Monoclinic C8H18N2Te4 from first principles

This crystal was derived from C8H18N2O4 (C2/m) by replacing O by Te.

How was it computed?
Our DFT code relaxed the cell in r2SCAN+D3(BJ), with our DFT code's soft PAW datasets, plane waves to 500 eV, Gaussian smearing of 0.02 eV. That geometry also served for the hybrid HSE06+D3(BJ) (our DFT code).

Computing times, on virtual CPUs of a shared AMD EPYC server
Method | k-points | One run
r2SCAN+D3(BJ) (our DFT code) | 4×4×4 | 1.8 min on 1 CPU
r2SCAN+D3(BJ) (VASP) | 4×4×4 | not given
r2SCAN+D3(BJ)-ATM (our DFT code) | 4×4×4 | 1.8 min on 2 CPUs
ωB97X (VASP) | 2×2×2 | not given
HSE06+D3(BJ) (our DFT code) | 3×3×3 | 93 s on 2 CPUs
One run is the wall time to compute the 32-atom cell from scratch, at fixed geometry with those k-points, plus any analysis of its bands, orbitals and charges, which differs between methods. Semilocal runs correct the energies, forces and stresses of HSE06+D3(BJ) (our DFT code) for a coarse k-mesh, and a single run's time leaves them out.

An atom moved by 1.2 Å as the cell relaxed, so its bonds may not be those that it was built with. The cell's proportions changed by 29% as it relaxed. Spin-orbit coupling is left out of the properties listed below, though the crystal holds Te. The formation energy's elemental references include diamond-cubic C. The HSE06+D3(BJ) k-mesh is coarse, which can put its gap about 0.05 eV off.

What does the calculation predict?
Property | Method and value
Band gap (eV) | r2SCAN+D3(BJ) gives 1.10, HSE06+D3(BJ) gives 1.48
Formation energy (eV/atom) | r2SCAN+D3(BJ) gives 0.001
Volume per atom (Å³) | r2SCAN+D3(BJ) gives 14.17
Harmonic-mean electron mass (m_e) | r2SCAN+D3(BJ) gives 0.998, HSE06+D3(BJ) gives 0.959

In r2SCAN+D3(BJ) the gap is direct; the valence edge is mainly Te p; the conduction edge is mainly C p and Te p. ωB97X typically makes a semiconductor's gap 4.2 eV too wide. The hybrid ωB97X in the program VASP disagrees on the band gap, giving 5.40 eV. The machine-learned potential SevenNet-0+D3(BJ) has no result, as it relaxes the crystal to another structure.

Where are the atoms?
The crystal is monoclinic, C2/m (No. 12), with a = 17.191 Å, b = 7.196 Å, c = 7.425 Å, β = 99.1°. Its sites are H 4i (0.4013, 0, 0.330), 4i (0.3620, 0, 0.525), 8j (0.0748, 0.210, 0.523), 8j (0.0326, 0.324, 0.318), 4i (0.8425, 0, 0.026), 8j (0.2301, 0.122, 0.126); C 8j (0.0392, 0.328, 0.466), 4i (0.7257, 0, 0.100), 4i (0.2191, 0, 0.037); N 4i (0.4158, 0, 0.474); Te 4i (0.2307, 0, 0.629), 4i (0.6069, 0, 0.004).